Relaxed structures: Ca3Ni7Si2

In Ca3Ni7Si2, a fraction x of the Si atoms was replaced by Ge. Every composition used one cell of 12 atoms with 2 of these sites, and the atoms and the lattice relaxed.

Ca3Ni7Si2 (R-3m), relaxed in r2SCAN (our DFT code):
{"group": "R-3m", "cell": {"a": 5.164, "c": 22.732}, "sites": [["Ca", "3a", 0, 0, 0], ["Ca", "6c", 0, 0, 0.142], ["Ni", "3b", 0, 0, 0.5], ["Ni", "18h", 0.009, 0.5045, 0.0762], ["Si", "6c", 0, 0, 0.331]]}

Ca3Ni7Si2 (R-3m), relaxed in PBEsol (our DFT code):
{"group": "R-3m", "cell": {"a": 5.12, "c": 22.703}, "sites": [["Ca", "3a", 0, 0, 0], ["Ca", "6c", 0, 0, 0.1416], ["Ni", "3b", 0, 0, 0.5], ["Ni", "18h", 0.0075, 0.5037, 0.0768], ["Si", "6c", 0, 0, 0.3314]]}

Ca3Ni7Si2 (R-3m), relaxed in TM (VASP):
{"group": "R-3m", "cell": {"a": 5.126, "c": 22.787}, "sites": [["Ca", "3a", 0, 0, 0], ["Ca", "6c", 0, 0, 0.1414], ["Ni", "3b", 0, 0, 0.5], ["Ni", "18h", 0.0071, 0.5036, 0.0769], ["Si", "6c", 0, 0, 0.3316]]}

Ca3Ni7Si2 (R-3m), relaxed in HSE06 (our DFT code):
{"group": "R-3m", "cell": {"a": 5.22, "c": 22.564}, "sites": [["Ca", "3a", 0, 0, 0], ["Ca", "6c", 0, 0, 0.1419], ["Ni", "3b", 0, 0, 0.5], ["Ni", "18h", 0.0075, 0.5038, 0.0749], ["Si", "6c", 0, 0, 0.3313]]}

Ca3Ni7Si2 (R-3m), relaxed in HSEsol (our DFT code):
{"group": "R-3m", "cell": {"a": 5.151, "c": 22.363}, "sites": [["Ca", "3a", 0, 0, 0], ["Ca", "6c", 0, 0, 0.1417], ["Ni", "3b", 0, 0, 0.5], ["Ni", "18h", 0.0073, 0.5036, 0.0755], ["Si", "6c", 0, 0, 0.3314]]}

Ca3Ni7SiGe (R3m), relaxed in PBEsol (our DFT code):
{"group": "R3m", "cell": {"a": 5.141, "c": 22.88}, "sites": [["Ca", "3a", 0, 0, 0.0003], ["Ca", "3a", 0, 0, 0.1417], ["Ca", "3a", 0, 0, 0.8586], ["Ge", "3a", 0, 0, 0.3313], ["Ni", "3a", 0, 0, 0.4997], ["Ni", "9b", 0.0025, 0.5012, 0.0782], ["Ni", "9b", 0.1731, 0.3461, 0.2551], ["Si", "3a", 0, 0, 0.6686]]}

Ca3Ni7SiGe (R3m), relaxed in TM (VASP):
{"group": "R3m", "cell": {"a": 5.148, "c": 22.965}, "sites": [["Ca", "3a", 0, 0, 0.0003], ["Ca", "3a", 0, 0, 0.1416], ["Ca", "3a", 0, 0, 0.8588], ["Ge", "3a", 0, 0, 0.3317], ["Ni", "3a", 0, 0, 0.4996], ["Ni", "9b", 0.0014, 0.5007, 0.0783], ["Ni", "9b", 0.1724, 0.3449, 0.255], ["Si", "3a", 0, 0, 0.6683]]}

Ca3Ni7SiGe (R3m), relaxed in HSE06 (our DFT code):
{"group": "R3m", "cell": {"a": 5.236, "c": 22.776}, "sites": [["Ca", "3a", 0, 0, 0.1416], ["Ca", "3a", 0, 0, 0.8581], ["Ca", "3a", 0, 0, 0.9997], ["Ge", "3a", 0, 0, 0.6688], ["Ni", "3a", 0, 0, 0.5003], ["Ni", "9b", 0.0136, 0.5068, 0.0765], ["Ni", "9b", 0.1674, 0.3347, 0.2568], ["Si", "3a", 0, 0, 0.3313]]}

Ca3Ni7SiGe (R3m), relaxed in HSEsol (our DFT code):
{"group": "R3m", "cell": {"a": 5.168, "c": 22.554}, "sites": [["Ca", "3a", 0, 0, 0.1415], ["Ca", "3a", 0, 0, 0.8583], ["Ca", "3a", 0, 0, 0.9997], ["Ge", "3a", 0, 0, 0.6687], ["Ni", "3a", 0, 0, 0.5003], ["Ni", "9b", 0.0129, 0.5064, 0.077], ["Ni", "9b", 0.1675, 0.3351, 0.2563], ["Si", "3a", 0, 0, 0.3314]]}

Ca3Ni7Ge2 (R-3m), relaxed in PBEsol (our DFT code):
{"group": "R-3m", "cell": {"a": 5.156, "c": 23.085}, "sites": [["Ca", "3a", 0, 0, 0], ["Ca", "6c", 0, 0, 0.1415], ["Ge", "6c", 0, 0, 0.3312], ["Ni", "3b", 0, 0, 0.5], ["Ni", "18h", 0.0081, 0.504, 0.0796]]}

Ca3Ni7Ge2 (R-3m), relaxed in HSE06 (our DFT code):
{"group": "R-3m", "cell": {"a": 5.246, "c": 23.008}, "sites": [["Ca", "3a", 0, 0, 0], ["Ca", "6c", 0, 0, 0.1416], ["Ge", "6c", 0, 0, 0.3311], ["Ni", "3b", 0, 0, 0.5], ["Ni", "18h", 0.0079, 0.5039, 0.0781]]}

Ca3Ni7Ge2 (R-3m), relaxed in HSEsol (our DFT code):
{"group": "R-3m", "cell": {"a": 5.178, "c": 22.769}, "sites": [["Ca", "3a", 0, 0, 0], ["Ca", "6c", 0, 0, 0.1414], ["Ge", "6c", 0, 0, 0.3312], ["Ni", "3b", 0, 0, 0.5], ["Ni", "18h", 0.0076, 0.5038, 0.0785]]}
